Relaxed structures: Ag2GeS3

In Ag2GeS3, one Ag atom in 12 (site 1 of 2) was replaced by Cd, Hg or Pb. All runs used one cell of 36 atoms, in which the atoms and the lattice relaxed.

Cd substituting for Ag (site 1 of 2) in Ag2GeS3 (Cc), 1 in 12, relaxed in PBEsol:
36
Lattice="1.3698 -6.0095 6.4785 1.3696 6.0122 6.4813 -8.6785 0.0016 6.6323" pbc="T T T"
S 0.1 1.005 2.591
Ag -0.974 -1.118 3.345
S -4.276 0.756 5.471
S -0.881 -0.971 5.841
S -1 3.219 5.786
Ge 1.234 -0.986 6.427
Ag -1.948 -3.132 6.484
Ge -5.455 -1.007 6.495
Ag -2.038 1.133 6.6
Ag 1.359 2.992 6.628
S -1.898 5.214 8.728
S 1.416 -0.84 8.774
S -5.357 -0.847 8.943
S -1.958 -3.147 8.96
S -1.877 0.995 9.087
S -5.332 2.771 9.1
S 1.398 2.774 9.085
Ge -3.019 -4.964 9.618
Ge 0.25 0.98 9.621
Ag -2.917 3.182 9.715
Ag 0.401 -2.882 9.79
Ag -3.031 -1.099 9.816
Ge -6.444 0.978 9.77
Ag -6.263 -2.9 10.017
S 0.459 0.839 11.979
S -6.374 0.903 12.212
S -2.964 3.176 12.207
S -2.837 -1.065 12.324
S -6.23 5.025 12.376
S -6.256 -2.744 12.481
Ge -0.68 -0.964 12.868
Ag -3.811 -3.274 13.114
Cd -3.943 1.068 13.099
Ag -7.245 -4.884 13.205
S -3.841 1.016 15.614
Ag -4.925 -1.127 16.385

Cd substituting for Ag (site 1 of 2) in Ag2GeS3 (Cc), 1 in 12, relaxed in r2SCAN:
36
Lattice="1.4329 -6.1353 6.5471 1.4448 6.1109 6.5221 -8.6787 -0.0225 6.5957" pbc="T T T"
S 0.159 1.004 2.637
Ag -0.953 -1.17 3.344
S -4.249 0.729 5.33
S -0.974 3.331 5.806
S -0.792 -0.96 5.896
Ag -1.914 -3.163 6.44
Ge -5.43 -0.983 6.522
Ge 1.3 -0.983 6.486
Ag -2.046 1.197 6.612
Ag 1.415 3.12 6.692
S -1.831 5.359 8.67
S 1.495 -0.828 8.81
S -1.915 -3.24 8.97
S -5.433 -0.996 9.08
S -1.8 0.986 9.148
S -5.243 2.644 9.176
S 1.46 2.744 9.171
Ge -2.961 -5.054 9.601
Ge 0.313 0.955 9.67
Ag 0.49 -2.958 9.831
Ag -3.029 -1.15 9.816
Ge -6.413 0.891 9.794
Ag -2.751 3.283 9.762
Ag -6.295 -3.182 10.208
S 0.545 0.807 12.005
S -6.327 0.885 12.206
S -2.92 3.249 12.287
S -2.728 -1.092 12.391
S -6.113 5.112 12.384
S -6.127 -2.738 12.65
Ge -0.586 -0.98 12.907
Cd -3.867 1.083 13.108
Ag -7.137 -4.967 13.202
Ag -3.559 -3.411 13.227
S -3.693 0.947 15.645
Ag -4.769 -1.289 16.418

Hg substituting for Ag (site 1 of 2) in Ag2GeS3 (Cc), 1 in 12, relaxed in PBEsol:
36
Lattice="1.385 -5.9974 6.4605 1.3701 6.0291 6.494 -8.6739 0.028 6.6175" pbc="T T T"
S 0.093 0.984 2.578
Ag -1.047 -1.15 3.291
S -1.02 3.107 5.636
S -0.879 -1.012 5.786
S -4.41 0.949 5.779
Ge 1.246 -0.967 6.335
Ag 1.359 -4.878 6.546
Ag -1.726 -3.251 6.538
Ag 1.328 2.878 6.466
Ge -5.513 -0.88 6.558
Ag -2.038 1.051 6.578
S 1.423 -0.816 8.679
S -1.923 5.259 8.69
S -5.349 -0.843 8.909
S 1.384 2.81 8.948
S -2.037 -3.147 8.97
S -1.866 1.066 9.067
S -5.253 2.795 9.276
Ge 0.276 1.011 9.548
Ag 0.355 -2.859 9.613
Ge -6.461 1.018 9.742
Ge -3.01 -5.01 9.752
Ag -2.988 -1.043 9.773
Ag -6.33 -2.902 9.946
Ag -2.774 3.249 9.852
S 0.487 0.781 11.883
S -6.26 0.873 12.09
S -2.822 -0.984 12.27
S -2.86 3.44 12.336
S -6.29 -2.737 12.407
S -6.245 5.049 12.427
Ge -0.627 -1.053 12.813
Hg -3.603 1.229 13.168
Ag -3.948 -2.958 13.294
S -3.845 1.039 15.665
Ag -4.952 -1.085 16.38

Hg substituting for Ag (site 1 of 2) in Ag2GeS3 (Cc), 1 in 12, relaxed in r2SCAN:
36
Lattice="1.4603 -6.0945 6.5011 1.4604 6.1491 6.5523 -8.6793 0.0277 6.5583" pbc="T T T"
S 0.152 0.991 2.631
Ag -1.005 -1.225 3.274
S -1.027 3.191 5.643
S -0.814 -1.029 5.828
S -4.51 1.051 5.842
Ge 1.3 -0.951 6.359
Ge -5.52 -0.828 6.548
Ag 1.372 2.961 6.476
Ag 1.445 -4.929 6.59
Ag -1.484 -3.363 6.596
Ag -2.08 1.066 6.577
S -1.786 5.373 8.582
S 1.495 -0.814 8.689
S -5.371 -0.868 8.88
S -2.048 -3.248 9.013
S 1.492 2.786 9.01
S -1.754 1.073 9.117
S -5.16 2.74 9.374
Ag 0.39 -2.925 9.597
Ge 0.374 1.003 9.57
Ge -2.93 -5.161 9.793
Ag -2.961 -1.068 9.782
Ge -6.43 1.002 9.755
Ag -2.586 3.351 9.853
Ag -6.289 -3.053 9.951
S 0.636 0.742 11.879
S -6.204 0.853 12.069
S -2.69 -0.873 12.332
S -6.229 -2.718 12.432
S -2.71 3.675 12.379
S -6.131 5.162 12.44
Ge -0.508 -1.054 12.817
Hg -3.291 1.444 13.235
Ag -3.897 -2.786 13.469
S -3.665 1.011 15.696
Ag -4.813 -1.164 16.352

Hg substituting for Ag (site 1 of 2) in Ag2GeS3 (Cc), 1 in 12, relaxed in HSE06:
36
Lattice="1.4938 -6.1339 6.5359 1.4912 6.1621 6.5631 -8.7566 0.0164 6.555" pbc="T T T"
S 0.201 0.996 2.627
Ag -0.98 -1.191 3.276
S -4.445 0.916 5.744
S -0.998 3.272 5.717
S -0.759 -0.993 5.848
Ge 1.343 -0.951 6.404
Ag 1.416 2.994 6.545
Ag -1.641 -3.267 6.57
Ge -5.527 -0.886 6.553
Ag -2.019 1.116 6.626
S 1.528 -0.808 8.734
S -1.834 5.367 8.659
S -5.38 -0.862 8.888
S -1.976 -3.308 9.053
S 1.502 2.775 9.079
S -1.729 1.033 9.171
S -5.27 2.758 9.284
Ge 0.394 0.986 9.638
Ag 0.473 -2.967 9.713
Ge -2.957 -5.174 9.759
Ag -2.939 -1.128 9.809
Ge -6.461 0.992 9.752
Ag -2.738 3.275 9.84
Ag -6.366 -3.062 9.963
S 0.638 0.773 11.958
S -6.247 0.848 12.077
S -2.658 -0.934 12.388
S -2.775 3.564 12.406
S -6.269 -2.723 12.456
S -6.112 5.16 12.472
Ge -0.485 -1.024 12.898
Ag -7.217 -4.951 13.155
Hg -3.453 1.329 13.217
Ag -3.863 -3.002 13.328
S -3.652 1.017 15.716
Ag -4.808 -1.156 16.427

Pb substituting for Ag (site 1 of 2) in Ag2GeS3 (Cc), 1 in 12, relaxed in PBEsol (doubtful):
36
Lattice="1.5064 -5.9928 6.6035 1.6125 6.0081 6.593 -8.4759 -0.0798 6.4417" pbc="T T T"
S 0.116 1.023 2.395
Ag -0.91 -1.039 3.362
S -4.057 0.865 5.694
S -0.897 3.17 5.663
S -0.762 -1.148 5.856
Ge 1.363 -1.027 6.337
Ge -5.224 -1.002 6.404
Ag 1.487 -4.884 6.479
Ag 1.427 2.903 6.478
Ag -1.676 1.054 6.618
Ag -1.497 -3.389 6.736
S -4.981 -0.889 8.721
S 1.739 -0.762 8.675
S -5.014 2.666 9.036
S 1.689 2.876 8.951
S -1.535 0.966 9.101
S -1.664 4.995 9.125
S -1.712 -3.3 9.177
Ge -6.261 0.893 9.439
Ge 0.612 1.054 9.627
Ag -6.114 -2.869 9.717
Ag 0.731 -2.739 9.8
Ge -2.683 -5.131 9.961
Ag -2.521 -1.133 10.006
Ag -2.746 2.902 10.097
S -6.2 0.743 11.744
S 0.871 0.746 11.928
S -5.914 -2.85 12.205
S -5.712 4.87 12.365
S -2.486 -0.864 12.495
S -2.344 3.239 12.51
Ge -0.28 -0.934 13.13
Ag -3.615 -2.968 13.177
Pb -3.93 1.252 13.554
S -3.251 0.939 16.192
Ag -4.502 -1.221 16.397
